Crystal record: Hf6Nb2WIn3 (Cmmm)

This crystal was modelled from Hf2CrIn (P4/mmm) by replacing 66.7% of the Cr by Nb in an ordered pattern, then replacing Cr by W.

Method
The geometry is from PBEsol (420 eV cutoff) under symmetry constraints. Values from the hybrid HSE06, the machine-learned potential PET-OMat-S and r2SCAN follow a separate relaxation.

Computing times, on virtual CPUs of a shared AMD EPYC server
Method | k-points | One run
PBEsol | 6×5×6 | 80 s on 1 CPU
r2SCAN | 6×5×6 | 2 min on 1 CPU
HSE06 | 6×5×6 | 67 s on 12 CPUs
PET-OMat-S | n/a | under 1 s on 1 CPU
PBEsol+DMFT (w2dynamics) | 8×6×8 | not given
One run is the wall time to compute the 12-atom cell from scratch, at fixed geometry with those k-points, plus any analysis of its bands, orbitals and charges, which differs between methods. DMFT's k-points and times are for primitive cells, which can have fewer atoms, and one run covers its bands and all the iterations of its loop.

HSE06 tends to make a metal's bands too wide and its moments too large, so a GGA is often nearer to measurement. The density of states is a broadened average over interpolated bands, and can be 20% or more from the value at the Fermi level itself.

Properties
Property | PBEsol | HSE06 | PET-OMat-S | r2SCAN
Formation energy (eV/atom) | −0.161 | −0.172 | −0.137 | −0.186
Volume per atom (Å³) | 20.01 | 20.71 | 20.82 | 20.57
Bulk modulus (GPa) | 125 | n/a | 112 | 123
Density of states within 0.4 eV of E_F (states/eV per atom) | 0.81 | 0.56 | n/a | 0.74
Shear modulus (GPa) | 58 | n/a | 49 | 59
Debye temperature from elasticity (K) | 265 | n/a | 247 | 270
Highest phonon at Γ (cm⁻¹) | 195 | n/a | 182 | 195

It has no band gap in PBEsol, and the states at the Fermi level are mainly Hf d and Nb d. It has none in HSE06 either. Dynamical mean-field theory (PBEsol+DMFT in w2dynamics; U = 3 eV and J = 0.48 eV on Nb d) describes the paramagnet at 600 K. Such results depend on U and J. The paramagnet is a Fermi liquid. It has a mass enhancement of 1.0 and no large unscreened d moment.

Stability
At 0 K, PBEsol finds no imaginary vibration at the zone centre.

Structure
Orthorhombic, Cmmm (No. 65), with a = 4.897 Å, b = 14.689 Å, c = 6.677 Å
Nb 4i (0, 0.1678, 0)
W 2b (0, 1/2, 0)
In 4j (0, 0.1675, 1/2), 2c (0, 1/2, 1/2)
Hf 8n (0, 0.3359, 0.230), 4k (0, 0, 0.228)